Relaxed structures: AgCuAl2

The amount of Au in AgCuAl2 was varied, by putting it in place of one Cu atom in cells of 36 and 16 atoms. In each cell the atoms and the lattice relaxed.

Au substituting for Cu in AgCuAl2 (R3m), 11.1% Au, relaxed in PBE (VASP):
36
Lattice="4.3262 7.5274 0.0267 8.682 -0.0171 0.0267 -1.4719 -0.8498 -8.6705" pbc="T T T"
Ag -0.01 -0.03 -6.503
Ag 2.869 -0.024 -6.453
Ag 5.745 -0.036 -6.483
Ag 7.199 2.504 -6.477
Ag 1.413 2.492 -6.409
Ag 4.308 2.487 -6.418
Ag 2.856 5.002 -6.418
Ag 5.752 4.997 -6.437
Ag 8.643 4.994 -6.426
Cu 1.498 0.801 -4.225
Cu 4.278 0.806 -4.221
Au 7.228 0.82 -4.166
Cu 2.885 3.342 -4.209
Cu 5.766 3.394 -4.21
Cu 8.673 3.395 -4.198
Cu 4.37 5.812 -4.21
Cu 7.215 5.842 -4.2
Cu 10.067 5.8 -4.194
Al 2.887 1.67 -2.269
Al 4.325 4.174 -2.258
Al 5.719 1.696 -2.248
Al 8.735 1.69 -2.242
Al 7.221 4.177 -2.249
Al 10.12 4.163 -2.242
Al 11.559 6.603 -2.221
Al 5.776 6.68 -2.249
Al 8.66 6.677 -2.249
Al 2.898 -0.007 -0.024
Al 5.788 -0.012 -0.024
Al 1.454 2.516 -0.011
Al 4.325 2.511 0.012
Al 7.221 2.495 -0.017
Al 2.885 5.005 0.012
Al 5.771 5.008 0.008
Al 8.673 5.011 0.003
Al 4.319 7.521 -0.017

Au substituting for Cu in AgCuAl2 (R3m), 25% Au, relaxed in PBE (VASP):
{"group": "R3m", "cell": {"a": 5.819, "c": 26.094}, "sites": [["Ag", "3a", 0, 0, 0.2523], ["Ag", "9b", 0.0024, 0.5012, 0.2499], ["Al", "3a", 0, 0, 0.5001], ["Al", "3a", 0, 0, 0.7456], ["Al", "9b", 0.1671, 0.3342, 0.832], ["Al", "9b", 0.1717, 0.3434, 0.0799], ["Au", "3a", 0, 0, 0.0055], ["Cu", "9b", 0.1682, 0.3363, 0.3371]]}

Au substituting for Cu in AgCuAl2 (R3m), 25% Au, relaxed in r2SCAN (VASP):
{"group": "R3m", "cell": {"a": 5.737, "c": 25.977}, "sites": [["Ag", "3a", 0, 0, 0.7472], ["Ag", "9b", 0.168, 0.336, 0.0833], ["Al", "3a", 0, 0, 0.2546], ["Al", "3a", 0, 0, 0.5], ["Al", "9b", 0.001, 0.5005, 0.5012], ["Al", "9b", 0.0094, 0.5047, 0.2536], ["Au", "3a", 0, 0, 0.9948], ["Cu", "9b", 0.0032, 0.5016, 0.9964]]}
